Relaxed structures: LaPdCuZn

In LaPdCuZn, every Zn atom was replaced by Li, Ga or Cd. Each began in the structure of LaPdCuZn, and the atoms and the lattice relaxed within its symmetry.

LaPdCuZn (R3m), relaxed in r2SCAN+SOC:
{"group": "R3m", "cell": {"a": 4.357, "c": 14.623}, "sites": [["Cu", "3a", 0, 0, 0.2019], ["La", "3a", 0, 0, 0.9999], ["Pd", "3a", 0, 0, 0.7943], ["Zn", "3a", 0, 0, 0.5016]]}

LaPdCuZn (R3m), relaxed in HISS+SOC:
{"group": "R3m", "cell": {"a": 4.433, "c": 14.456}, "sites": [["Cu", "3a", 0, 0, 0.2029], ["La", "3a", 0, 0, 0.001], ["Pd", "3a", 0, 0, 0.7955], ["Zn", "3a", 0, 0, 0.4982]]}

LaPdCuLi (R3m), relaxed in PBEsol:
{"group": "R3m", "cell": {"a": 4.293, "c": 14.585}, "sites": [["Cu", "3a", 0, 0, 0.7964], ["La", "3a", 0, 0, 0.9988], ["Li", "3a", 0, 0, 0.5001], ["Pd", "3a", 0, 0, 0.2071]]}

LaPdCuLi (R3m), relaxed in r2SCAN+SOC:
{"group": "R3m", "cell": {"a": 4.341, "c": 14.786}, "sites": [["Cu", "3a", 0, 0, 0.2031], ["La", "3a", 0, 0, 0.0011], ["Li", "3a", 0, 0, 0.499], ["Pd", "3a", 0, 0, 0.7944]]}

LaPdCuLi (R3m), relaxed in HSE06:
{"group": "R3m", "cell": {"a": 4.384, "c": 14.791}, "sites": [["Cu", "3a", 0, 0, 0.2043], ["La", "3a", 0, 0, 0.0017], ["Li", "3a", 0, 0, 0.4979], ["Pd", "3a", 0, 0, 0.7937]]}

LaPdCuLi (R3m), relaxed in HISS+SOC:
{"group": "R3m", "cell": {"a": 4.401, "c": 14.814}, "sites": [["Cu", "3a", 0, 0, 0.2044], ["La", "3a", 0, 0, 0.0016], ["Li", "3a", 0, 0, 0.4978], ["Pd", "3a", 0, 0, 0.7938]]}

LaPdCuGa (R3m), relaxed in PBEsol:
{"group": "R3m", "cell": {"a": 4.321, "c": 14.566}, "sites": [["Cu", "3a", 0, 0, 0.8], ["Ga", "3a", 0, 0, 0.4953], ["La", "3a", 0, 0, 0.0019], ["Pd", "3a", 0, 0, 0.2052]]}

LaPdCuGa (R3m), relaxed in r2SCAN+SOC:
{"group": "R3m", "cell": {"a": 4.344, "c": 14.866}, "sites": [["Cu", "3a", 0, 0, 0.802], ["Ga", "3a", 0, 0, 0.4937], ["La", "3a", 0, 0, 0.0024], ["Pd", "3a", 0, 0, 0.2043]]}

LaPdCuGa (R3m), relaxed in HSE06:
{"group": "R3m", "cell": {"a": 4.4, "c": 14.679}, "sites": [["Cu", "3a", 0, 0, 0.8012], ["Ga", "3a", 0, 0, 0.496], ["La", "3a", 0, 0, 0.0018], ["Pd", "3a", 0, 0, 0.2034]]}

LaPdCuGa (R3m), relaxed in HISS+SOC:
{"group": "R3m", "cell": {"a": 4.395, "c": 14.71}, "sites": [["Cu", "3a", 0, 0, 0.1981], ["Ga", "3a", 0, 0, 0.5042], ["La", "3a", 0, 0, 0.9982], ["Pd", "3a", 0, 0, 0.7971]]}

LaPdCuCd (R3m), relaxed in PBEsol:
{"group": "R3m", "cell": {"a": 4.561, "c": 13.87}, "sites": [["Cd", "3a", 0, 0, 0.5045], ["Cu", "3a", 0, 0, 0.2077], ["La", "3a", 0, 0, 0.9998], ["Pd", "3a", 0, 0, 0.7857]]}

LaPdCuCd (R3m), relaxed in r2SCAN+SOC:
{"group": "R3m", "cell": {"a": 4.599, "c": 14.147}, "sites": [["Cd", "3a", 0, 0, 0.5039], ["Cu", "3a", 0, 0, 0.2063], ["La", "3a", 0, 0, 0.9998], ["Pd", "3a", 0, 0, 0.7876]]}

LaPdCuCd (R3m), relaxed in HSE06:
{"group": "R3m", "cell": {"a": 4.659, "c": 14.02}, "sites": [["Cd", "3a", 0, 0, 0.4987], ["Cu", "3a", 0, 0, 0.7915], ["La", "3a", 0, 0, 0.9998], ["Pd", "3a", 0, 0, 0.2124]]}

LaPdCuCd (R3m), relaxed in HISS+SOC:
{"group": "R3m", "cell": {"a": 4.658, "c": 14.065}, "sites": [["Cd", "3a", 0, 0, 0.4988], ["Cu", "3a", 0, 0, 0.7923], ["La", "3a", 0, 0, 0.9997], ["Pd", "3a", 0, 0, 0.2116]]}

LaPdCuCd (R3m), held on the lattice of LaPdCuZn, relaxed in r2SCAN:
{"group": "R3m", "cell": {"a": 4.359, "c": 14.615}, "sites": [["Cd", "3a", 0, 0, 0.4903], ["Cu", "3a", 0, 0, 0.793], ["La", "3a", 0, 0, 0.0005], ["Pd", "3a", 0, 0, 0.2186]]}

LaPdCuCd (R3m), held on the lattice of LaPdCuZn, relaxed in PBEsol:
{"group": "R3m", "cell": {"a": 4.326, "c": 14.359}, "sites": [["Cd", "3a", 0, 0, 0.4902], ["Cu", "3a", 0, 0, 0.792], ["La", "3a", 0, 0, 0.0004], ["Pd", "3a", 0, 0, 0.2197]]}

LaPdCuCd (R3m), held on the lattice of LaPdCuZn, relaxed in r2SCAN+SOC:
{"group": "R3m", "cell": {"a": 4.358, "c": 14.621}, "sites": [["Cd", "3a", 0, 0, 0.5096], ["Cu", "3a", 0, 0, 0.2069], ["La", "3a", 0, 0, 0.9995], ["Pd", "3a", 0, 0, 0.7816]]}

LaPdCuCd (R3m), held on the lattice of LaPdCuZn, relaxed in HSE06:
{"group": "R3m", "cell": {"a": 4.431, "c": 14.438}, "sites": [["Cd", "3a", 0, 0, 0.5072], ["Cu", "3a", 0, 0, 0.2076], ["La", "3a", 0, 0, 0.0003], ["Pd", "3a", 0, 0, 0.7826]]}

LaPdCuCd (R3m), held on the lattice of LaPdCuZn, relaxed in HISS+SOC:
{"group": "R3m", "cell": {"a": 4.433, "c": 14.456}, "sites": [["Cd", "3a", 0, 0, 0.4929], ["Cu", "3a", 0, 0, 0.7933], ["La", "3a", 0, 0, 0.9998], ["Pd", "3a", 0, 0, 0.2165]]}
